Relaxed structures: WMoSe2Te2

In WMoSe2Te2, one Se atom in 8 was replaced by P, S or Cl. All runs used one cell of 24 atoms, in which the atoms and the lattice relaxed.

S substituting for Se in WMoSe2Te2 (P-6m2), 1 in 8, relaxed in rev-vdW-DF2 (VASP):
{"group": "P3m1", "cell": {"a": 6.818, "c": 13.516}, "sites": [["Mo", "1c", "2/3", "1/3", 0.4985], ["Mo", "3d", 0.1644, 0.3288, 0.4985], ["S", "1a", 0, 0, 0.3888], ["Se", "1a", 0, 0, 0.6226], ["Se", "3d", 0, 0.5, 0.3771], ["Se", "3d", 0.0006, 0.5003, 0.6195], ["Te", "1c", "2/3", "1/3", 0.1388], ["Te", "1c", "2/3", "1/3", 0.8619], ["Te", "3d", 0.1664, 0.3328, 0.1392], ["Te", "3d", 0.1668, 0.3335, 0.8617], ["W", "1a", 0, 0, 0.0002], ["W", "3d", 0.0004, 0.5002, 0.0005]]}

Cl substituting for Se in WMoSe2Te2 (P-6m2), 1 in 8, relaxed in rev-vdW-DF2 (VASP):
{"group": "P3m1", "cell": {"a": 6.857, "c": 13.487}, "sites": [["Cl", "1a", 0, 0, 0.3843], ["Mo", "1c", "2/3", "1/3", 0.4998], ["Mo", "3d", 0.1701, 0.3402, 0.4992], ["Se", "1a", 0, 0, 0.6186], ["Se", "3d", 0.002, 0.501, 0.6205], ["Se", "3d", 0.5003, 0.0007, 0.3785], ["Te", "1c", "2/3", "1/3", 0.1384], ["Te", "1c", "2/3", "1/3", 0.862], ["Te", "3d", 0.1665, 0.333, 0.1386], ["Te", "3d", 0.1667, 0.3334, 0.8618], ["W", "1a", 0, 0, 0.0001], ["W", "3d", 0.0003, 0.5001, 0.0003]]}
